Relaxed structures: PbTiO3

One point defect at a time was put into strained PbTiO3: Pb-on-Ti antisite; Pb vacancy. The perfect cell has 40 atoms. Its lattice was held, and the atoms relaxed.

A neutral Pb-on-Ti antisite in PbTiO3 (P4mm), under +2% of biaxial strain in the (001) plane, 40-atom cell, relaxed in PBEsol:
{"group": "I4mm", "cell": {"a": 11.178, "c": 8.063}, "sites": [["O", "2a", 0, 0, 0.2536], ["O", "2a", 0, 0, 0.7814], ["O", "4b", 0, 0.5, 0.2567], ["O", "8c", 0.1254, 0.1254, 0.0104], ["O", "8c", 0.133, 0.133, 0.4831], ["O", "8c", 0.2439, 0.2439, 0.7556], ["O", "16e", 0.1229, 0.3744, 0.0014], ["Pb", "2a", 0, 0, 0.5266], ["Pb", "8d", 0, 0.2507, 0.8095], ["Pb", "8d", 0, 0.2565, 0.2987], ["Ti", "2a", 0, 0, 0.0319], ["Ti", "4b", 0, 0.5, 0.0347], ["Ti", "8c", 0.2481, 0.2481, 0.0359]]}
